Relaxed structures: CaHfO2S

Hydrostatic pressure was applied to CaHfO2S. The atoms and the lattice relaxed at each pressure.

CaHfO2S (P4/mmm), unstable to distortion according to a learned potential, relaxed in PBE (VASP):
{"group": "P4/mmm", "cell": {"a": 4.076, "c": 5.157}, "sites": [["Ca", "1d", 0.5, 0.5, 0.5], ["Hf", "1a", 0, 0, 0], ["O", "2f", 0, 0.5, 0], ["S", "1b", 0, 0, 0.5]]}

CaHfO2S (P4/mmm), at 3 GPa, relaxed in PBE (VASP):
{"group": "P4/mmm", "cell": {"a": 4.053, "c": 5.088}, "sites": [["Ca", "1d", 0.5, 0.5, 0.5], ["Hf", "1a", 0, 0, 0], ["O", "2f", 0, 0.5, 0], ["S", "1b", 0, 0, 0.5]]}

CaHfO2S (P4/mmm), at 6 GPa, relaxed in PBE (VASP):
{"group": "P4/mmm", "cell": {"a": 4.031, "c": 5.029}, "sites": [["Ca", "1d", 0.5, 0.5, 0.5], ["Hf", "1a", 0, 0, 0], ["O", "2f", 0, 0.5, 0], ["S", "1b", 0, 0, 0.5]]}

CaHfO2S (P4/mmm), at 9 GPa, relaxed in PBE (VASP):
{"group": "P4/mmm", "cell": {"a": 4.011, "c": 4.978}, "sites": [["Ca", "1d", 0.5, 0.5, 0.5], ["Hf", "1a", 0, 0, 0], ["O", "2f", 0, 0.5, 0], ["S", "1b", 0, 0, 0.5]]}
